Relaxed structures: Au2GeCO

In Au2GeCO, every Ge atom was replaced by Si, Ti, Sn or Pb. Each began in the structure of Au2GeCO, and the atoms and the lattice relaxed within its symmetry.

Au2SnCO (Amm2), unstable to distortion according to a learned potential, relaxed in PBEsol (VASP):
{"group": "Amm2", "cell": {"a": 10.646, "b": 2.626, "c": 11.322}, "sites": [["Au", "2a", 0, 0, 0.8108], ["Au", "2b", 0.5, 0, 0.1156], ["Au", "4c", 0.2663, 0, 0.9945], ["C", "4c", 0.1934, 0, 0.8166], ["O", "4c", 0.2481, 0, 0.2628], ["Sn", "2a", 0, 0, 0.558], ["Sn", "2b", 0.5, 0, 0.3677]]}

Au2PbCO (Amm2), held on the lattice of Au2GeCO, relaxed in PBEsol (VASP):
{"group": "Amm2", "cell": {"a": 10.953, "b": 2.576, "c": 10.11}, "sites": [["Au", "2a", 0, 0, 0.8144], ["Au", "2b", 0.5, 0, 0.0703], ["Au", "4c", 0.2531, 0, 0.0231], ["C", "4c", 0.1919, 0, 0.8269], ["O", "4c", 0.2471, 0, 0.2643], ["Pb", "2a", 0, 0, 0.5584], ["Pb", "2b", 0.5, 0, 0.3282]]}
